Monoclinic PtIrNiSi3 from first principles

PtIrNiSi3 was built from PtPdNiSi3 (Pm; itself made from NiSi by substitution) by replacing Pd by Ir.

Method
We optimised the atoms and lattice with plane-wave r2SCAN in our DFT code, keeping the symmetry. We then ran the hybrid HSE06 (our DFT code) and the hybrid HISS (our DFT code) on the result. For comparison we relaxed it with PBEsol (our DFT code).

Computing times, on virtual CPUs of a shared Intel Xeon server
Method | k-points | One run
r2SCAN (our DFT code) | 7×10×3 | 3.2 min on 2 CPUs
r2SCAN (VASP) | 7×10×3 | not given
PBEsol (our DFT code) | 7×10×3 | 9.5 min on 1 CPU
r2SCAN+rVV10 (our DFT code) | 7×10×3 | 7.9 min on 1 CPU
HISS (our DFT code) | 7×10×3 | 5.8 min on 6 CPUs
HSE06 (our DFT code) | 7×10×3 | 8.7 min on 6 CPUs
One run is the wall time to compute the 12-atom cell from scratch, at fixed geometry with those k-points, plus any analysis of its bands, orbitals and charges, which differs between methods.

The properties listed below are for a state with no moment on Ni. HSE06 tends to make a metal's bands too wide and its moments too large, so a GGA is often nearer to measurement. HISS tends to make a metal's bands too wide and its moments too large, so a GGA is often nearer to measurement. HISS is a doubly range-separated hybrid on PBE, with exact exchange only at middle range. The density of states is a broadened average over interpolated bands, and can be 20% or more from the value at the Fermi level itself.

Structure
The crystal is monoclinic, Pm (No. 6), with a = 4.917 Å, b = 3.378 Å, c = 9.558 Å, β = 90.1°. Its sites are Si 1a (0.835, 0, 0.015), 1b (0.141, 1/2, 0.172), 1a (0.830, 0, 0.331), 1b (0.143, 1/2, 0.487), 1a (0.839, 0, 0.654), 1b (0.177, 1/2, 0.844); Ni 1b (0.677, 1/2, 0.174), 1b (0.679, 1/2, 0.493); Ir 1a (0.332, 0, 0.020), 1a (0.332, 0, 0.330); Pt 1a (0.331, 0, 0.648), 1b (0.685, 1/2, 0.830).

Properties
Property | r2SCAN | HSE06 | PBEsol | HISS
Formation energy (eV/atom) | −0.539 | n/a | −0.618 | n/a
Volume per atom (Å³) | 13.23 | n/a | 13.11 | n/a
Density of states within 0.4 eV of E_F (states/eV per atom) | 0.19 | 0.14 | 0.21 | 0.13

It has no band gap in r2SCAN. It has none in HISS or HSE06 either. The machine-learned potential SevenNet-0 has no result, as it relaxes the crystal to another structure.